Computed properties of CdZnAl4O8 (Cm)

The starting structure is that of InGaZnO4 (R3m), with Ga replaced by Al and half of the Zn replaced by Cd and In replaced by Al in one ordered arrangement.

How was it computed?
PBEsol: plane-wave DFT (VASP), gave the structure
HSE06@PBE: hybrid DFT (GPAW), at the PBEsol geometry
SevenNet-0: machine-learned potential, relaxed for itself

Computing times, on virtual CPUs of a shared server
Method | k-points | One run
PBEsol (VASP) | 8×5×8 | not given
r2SCAN+D3(BJ) (VASP) | 8×5×8 | not given
HSE06@PBE (GPAW) | 5×3×5 | 19 min on 8 CPUs
SevenNet-0 | n/a | under 1 s on 1 CPU
One run is the wall time to compute the 14-atom cell from scratch, at fixed geometry with those k-points, plus any analysis of its bands, orbitals and charges, which differs between methods.

Where are the atoms?
The crystal is monoclinic (Cm). Its primitive cell in POSCAR format:
CdZnAl4O8
1.0
3.077 0 0
0 -0.5382 -5.3269
1.5385 8.7595 -0.0037
O Al Zn Cd
8 4 1 1
Direct
0.5478 0.1509 0.9044
0.9379 0.3495 0.1243
0.8298 0.0547 0.3403
0.7192 0.4051 0.5617
0.0381 0.6523 0.9237
0.4378 0.8593 0.1243
0.3281 0.5604 0.3439
0.2154 0.9488 0.5693
0.825 0.3889 0.35
0.9887 0.004 0.0226
0.3245 0.8944 0.3511
0.4873 0.5046 0.0254
0.662 0.1119 0.676
0.1584 0.6154 0.6831

What does the calculation predict?
Property | Method and value
Band gap (eV) | PBEsol gives 1.98, HSE06@PBE gives 3.72
Formation energy (eV/atom) | PBEsol gives −2.469, SevenNet-0 gives −2.400
Volume per atom (Å³) | PBEsol gives 10.26, SevenNet-0 gives 10.51
Bulk modulus (GPa) | SevenNet-0 gives 166
Harmonic-mean electron mass (m_e) | PBEsol gives 0.345

In PBEsol the gap is direct; the valence edge is mainly O p.

What is known of its stability?
At 0 K, SevenNet-0 finds no imaginary vibration in a supercell of 56 atoms.